Relaxed structures: Sr2TiO4

Biaxial strain was applied to Sr2TiO4 in the (100) plane. Positive strain is tensile. The atoms and the rest of the lattice relaxed, so that the only stress is the imposed one.

Sr2TiO4 (I4/mmm), -1.5% biaxial strain in the (100) plane, relaxed in r2SCAN:
{"group": "Immm", "cell": {"a": 3.83, "b": 3.924, "c": 12.397}, "sites": [["O", "2b", 0, 0.5, 0.5], ["O", "2d", 0, 0.5, 0], ["O", "4i", 0, 0, 0.1589], ["Sr", "4i", 0, 0, 0.3547], ["Ti", "2a", 0, 0, 0]]}

Sr2TiO4 (I4/mmm), -1.5% biaxial strain in the (100) plane, relaxed in PBEsol:
{"group": "Immm", "cell": {"a": 3.813, "b": 3.907, "c": 12.303}, "sites": [["O", "2b", 0, 0.5, 0.5], ["O", "2d", 0, 0.5, 0], ["O", "4i", 0, 0, 0.1597], ["Sr", "4i", 0, 0, 0.3549], ["Ti", "2a", 0, 0, 0]]}

Sr2TiO4 (I4/mmm), -0.75% biaxial strain in the (100) plane, relaxed in r2SCAN:
{"group": "Immm", "cell": {"a": 3.859, "b": 3.906, "c": 12.491}, "sites": [["O", "2b", 0, 0.5, 0.5], ["O", "2d", 0, 0.5, 0], ["O", "4i", 0, 0, 0.1584], ["Sr", "4i", 0, 0, 0.3547], ["Ti", "2a", 0, 0, 0]]}

Sr2TiO4 (I4/mmm), -0.75% biaxial strain in the (100) plane, relaxed in PBEsol:
{"group": "Immm", "cell": {"a": 3.842, "b": 3.888, "c": 12.397}, "sites": [["O", "2b", 0, 0.5, 0.5], ["O", "2d", 0, 0.5, 0], ["O", "4i", 0, 0, 0.1591], ["Sr", "4i", 0, 0, 0.3549], ["Ti", "2a", 0, 0, 0]]}

Sr2TiO4 (I4/mmm), +0.75% biaxial strain in the (100) plane, relaxed in r2SCAN:
{"group": "Immm", "cell": {"a": 3.872, "b": 3.918, "c": 12.68}, "sites": [["O", "2b", 0, 0.5, 0.5], ["O", "2d", 0, 0.5, 0], ["O", "4i", 0, 0, 0.1573], ["Sr", "4i", 0, 0, 0.3548], ["Ti", "2a", 0, 0, 0]]}

Sr2TiO4 (I4/mmm), +0.75% biaxial strain in the (100) plane, relaxed in PBEsol:
{"group": "Immm", "cell": {"a": 3.855, "b": 3.9, "c": 12.584}, "sites": [["O", "2b", 0, 0.5, 0.5], ["O", "2d", 0, 0.5, 0], ["O", "4i", 0, 0, 0.1581], ["Sr", "4i", 0, 0, 0.3548], ["Ti", "2a", 0, 0, 0]]}

Sr2TiO4 (I4/mmm), +1.5% biaxial strain in the (100) plane, relaxed in r2SCAN:
{"group": "Immm", "cell": {"a": 3.857, "b": 3.947, "c": 12.775}, "sites": [["O", "2b", 0, 0.5, 0.5], ["O", "2d", 0, 0.5, 0], ["O", "4i", 0, 0, 0.1567], ["Sr", "4i", 0, 0, 0.3549], ["Ti", "2a", 0, 0, 0]]}

Sr2TiO4 (I4/mmm), +1.5% biaxial strain in the (100) plane, relaxed in PBEsol:
{"group": "Immm", "cell": {"a": 3.841, "b": 3.929, "c": 12.678}, "sites": [["O", "2b", 0, 0.5, 0.5], ["O", "2d", 0, 0.5, 0], ["O", "4i", 0, 0, 0.1575], ["Sr", "4i", 0, 0, 0.3549], ["Ti", "2a", 0, 0, 0]]}

Sr2TiO4 (I4/mmm), +1.5% biaxial strain in the (100) plane, other dimensions held, relaxed in r2SCAN:
{"group": "Immm", "cell": {"a": 3.889, "b": 3.947, "c": 12.775}, "sites": [["O", "2b", 0, 0.5, 0.5], ["O", "2d", 0, 0.5, 0], ["O", "4i", 0, 0, 0.1565], ["Sr", "4i", 0, 0, 0.3552], ["Ti", "2a", 0, 0, 0]]}

Sr2TiO4 (I4/mmm), +1.5% biaxial strain in the (100) plane, other dimensions held, relaxed in PBEsol:
{"group": "Immm", "cell": {"a": 3.871, "b": 3.929, "c": 12.678}, "sites": [["O", "2b", 0, 0.5, 0.5], ["O", "2d", 0, 0.5, 0], ["O", "4i", 0, 0, 0.1573], ["Sr", "4i", 0, 0, 0.3552], ["Ti", "2a", 0, 0, 0]]}
